Relaxed structures: Ba2FeVO6

In Ba2FeVO6, every Fe atom was replaced by Al, Mn or Co. Each began in the structure of Ba2FeVO6, and the atoms and the lattice relaxed within its symmetry.

Ba2AlVO6 (Pmm2), held on the lattice of Ba2FeVO6, relaxed in PBEsol:
{"group": "Pmm2", "cell": {"a": 3.847, "b": 8.044, "c": 3.958}, "sites": [["Al", "1b", 0, 0.5, 0.9276], ["Ba", "2h", 0.5, 0.2638, 0.4219], ["O", "1a", 0, 0, 0.4566], ["O", "1b", 0, 0.5, 0.4301], ["O", "1c", 0.5, 0, 0.9385], ["O", "1d", 0.5, 0.5, 0.9276], ["O", "2g", 0, 0.2297, 0.9363], ["V", "1a", 0, 0, 0.8832]]}
